Relaxed structures: Cd2Zn2Se3Te

The amount of Tl in Cd2Zn2Se3Te was varied, by putting it in place of one Cd atom (next to 4 Se) in cells of 32 and 16 atoms. In each cell the atoms and the lattice relaxed.

Cd2Zn2Se3Te (Pm), relaxed in r2SCAN:
{"group": "Pm", "cell": {"a": 6.984, "b": 4.242, "c": 7.338, "beta": 90.01}, "sites": [["Cd", "1a", 0.4879, 0, 0.3329], ["Cd", "1b", 0.5174, 0.5, 0.8347], ["Se", "1a", 0.1062, 0, 0.3313], ["Se", "1a", 0.6438, 0, 0.6605], ["Se", "1b", 0.6399, 0.5, 0.1739], ["Te", "1b", 0.1147, 0.5, 0.8347], ["Zn", "1a", 0.9945, 0, 0.6521], ["Zn", "1b", 0.992, 0.5, 0.1799]]}

Tl substituting for Cd (next to 4 Se) in Cd2Zn2Se3Te (Pm), 12.5% Tl, spin-polarized, relaxed in r2SCAN:
32
Lattice="-7.0566 0 -7.3465 7.063 0 -7.3525 -7.0598 -8.5054 0.003" pbc="T T T"
Se -2.589 -2.145 -13.422
Se 0.49 0 -12.267
Cd -3.617 -4.275 -12.245
Zn -7.09 -4.251 -9.902
Se -2.49 -4.266 -9.857
Zn -0.03 -4.254 -9.905
Zn -0.127 0 -9.88
Se -2.573 0 -9.799
Se 4.659 0 -9.745
Te -6.23 -6.391 -8.591
Cd -3.409 -6.375 -8.577
Cd -10.469 -6.337 -8.557
Cd -3.409 -2.168 -8.56
Te 0.83 -2.114 -8.594
Cd 3.651 -2.13 -8.58
Te -6.229 -2.146 -8.54
Se -2.593 -6.36 -6.073
Se -9.484 -6.284 -6.121
Se -2.424 -2.221 -6.124
Zn -7.031 -6.361 -6.037
Zn -0.136 -6.351 -6.038
Zn -7.196 -2.154 -6.035
Zn 0.029 -2.144 -6.04
Se 0.77 -4.275 -4.909
Se -6.29 -4.231 -4.906
Cd -3.621 -4.23 -4.895
Tl -3.675 0 -4.909
Se 0.783 0 -4.911
Cd 3.467 0 -4.895
Se -2.493 -4.239 -2.508
Zn 0.043 0 -2.535
Te -6.232 -6.359 -1.19

Tl substituting for Cd (next to 4 Se) in Cd2Zn2Se3Te (Pm), 12.5% Tl, spin-polarized, relaxed in PBEsol:
32
Lattice="-6.9957 0 -7.2932 7.0017 0 -7.2987 -6.9987 -8.4395 0.0028" pbc="T T T"
Se -2.57 -2.128 -13.323
Cd -3.588 -4.242 -12.155
Se 0.504 0 -12.181
Zn -7.027 -4.218 -9.831
Se -2.474 -4.234 -9.785
Zn -0.028 -4.221 -9.834
Zn -0.119 0 -9.81
Se -2.553 0 -9.731
Se 4.614 0 -9.667
Cd -10.383 -6.289 -8.498
Te -6.178 -6.341 -8.527
Cd -3.384 -6.324 -8.511
Cd -3.384 -2.15 -8.501
Te -6.177 -2.13 -8.478
Te 0.821 -2.098 -8.53
Cd 3.614 -2.116 -8.513
Se -9.408 -6.235 -6.079
Se -2.41 -2.204 -6.082
Zn -6.966 -6.311 -5.993
Se -2.573 -6.311 -6.027
Zn -0.13 -6.302 -5.995
Zn -7.128 -2.137 -5.992
Zn 0.032 -2.128 -5.996
Se -6.234 -4.198 -4.872
Cd -3.59 -4.198 -4.859
Se 0.764 -4.242 -4.874
Tl -3.634 0 -4.869
Se 0.778 0 -4.877
Cd 3.436 0 -4.86
Se -2.477 -4.206 -2.489
Zn 0.047 0 -2.516
Te -6.18 -6.309 -1.182

Tl substituting for Cd (next to 4 Se) in Cd2Zn2Se3Te (Pm), 25% Tl, relaxed in r2SCAN:
16
Lattice="-7.1315 4.2703 0.0155 7.1315 4.2703 -0.0155 0.0163 -4.2703 -7.3475" pbc="T T T"
Zn -0.035 -2.129 -6.053
Se 4.645 2.027 -6.118
Zn -0.035 2.129 -6.053
Se -2.486 2.243 -6.103
Tl -3.708 0 -4.949
Se 0.794 0 -4.921
Cd 3.489 0 -4.863
Se 0.548 4.27 -4.899
Zn 0.04 0 -2.537
Zn -0.128 4.27 -2.525
Se 4.72 4.27 -2.459
Se -2.585 4.27 -2.421
Cd -3.444 2.082 -1.213
Te 0.856 2.162 -1.227
Cd 3.687 2.188 -1.228
Te 0.856 6.379 -1.227

Tl substituting for Cd (next to 4 Se) in Cd2Zn2Se3Te (Pm), 25% Tl, relaxed in PBEsol:
16
Lattice="-7.0679 4.2386 0.0117 7.0679 4.2386 -0.0117 0.0124 -4.2386 -7.2956" pbc="T T T"
Se 4.594 2.019 -6.067
Se -2.474 2.22 -6.056
Zn -0.033 -2.109 -6.018
Zn -0.033 2.109 -6.018
Tl -3.676 0 -4.894
Se 0.788 0 -4.891
Se 0.546 4.239 -4.878
Cd 3.457 0 -4.828
Zn 0.048 0 -2.52
Zn -0.127 4.239 -2.518
Se -2.571 4.239 -2.406
Se 4.676 4.239 -2.425
Cd -3.419 2.07 -1.199
Te 0.846 2.15 -1.224
Cd 3.649 2.168 -1.21
Te 0.846 6.327 -1.224
